Relaxed structures: SrAgCoAs2

Films of SrAgCoAs2 with (100) faces were cut to different thicknesses. Each has the bulk's composition, and bare surfaces. Indices refer to the conventional cell of the ordered crystal (P4/nmm). The in-plane lattice was held at the bulk's, and all atoms relaxed.

The (100) surface of SrAgCoAs2 (P4/nmm), 4.4 Å film, relaxed in PBE (GPAW):
10
Lattice="4.3671 0 0 0 10.2112 0 0 0 15.1787" pbc="T T F"
As 2.184 5.41 6.142
Sr 0 2.87 6.289
As 0 8.295 6.815
Ag 2.184 9.826 6.783
Co 0 5.896 7.034
Co 2.184 4.315 8.144
Ag 0 0.385 8.396
As 2.184 1.916 8.364
Sr 2.184 7.341 8.89
As 0 4.801 9.036

The (100) surface of SrAgCoAs2 (P4/nmm), 6.5 Å film, relaxed in PBE (GPAW):
15
Lattice="4.3671 0 0 0 10.2112 0 0 0 17.3573" pbc="T T F"
As 2.184 5.222 6.416
As 0 8.444 6.396
Sr 0 2.75 6.585
Co 0 6.154 6.606
Ag 2.184 9.988 6.678
As 2.184 1.803 8.679
Co 2.184 4.175 8.679
As 0 5.111 8.679
Sr 2.184 7.514 8.679
Ag 0 10.149 8.679
Ag 2.184 9.988 10.679
Sr 0 2.75 10.772
Co 0 6.154 10.751
As 2.184 5.222 10.941
As 0 8.444 10.962

The (100) surface of SrAgCoAs2 (P4/nmm), 8.7 Å film, relaxed in PBE (GPAW):
20
Lattice="4.3671 0 0 0 10.2112 0 0 0 19.536" pbc="T T F"
As 2.184 5.26 6.404
Sr 0 2.793 6.536
As 0 8.447 6.454
Co 0 6.163 6.646
Ag 2.184 9.996 6.66
As 2.184 1.767 8.563
Co 2.184 4.136 8.59
As 0 5.132 8.726
Sr 2.184 7.542 8.748
Ag 0 10.182 8.662
Sr 0 2.669 10.788
As 2.184 5.079 10.81
Ag 2.184 0.029 10.874
Co 0 6.075 10.946
As 0 8.444 10.973
Ag 0 0.215 12.876
Co 2.184 4.048 12.89
Sr 2.184 7.418 13
As 2.184 1.764 13.082
As 0 4.951 13.132
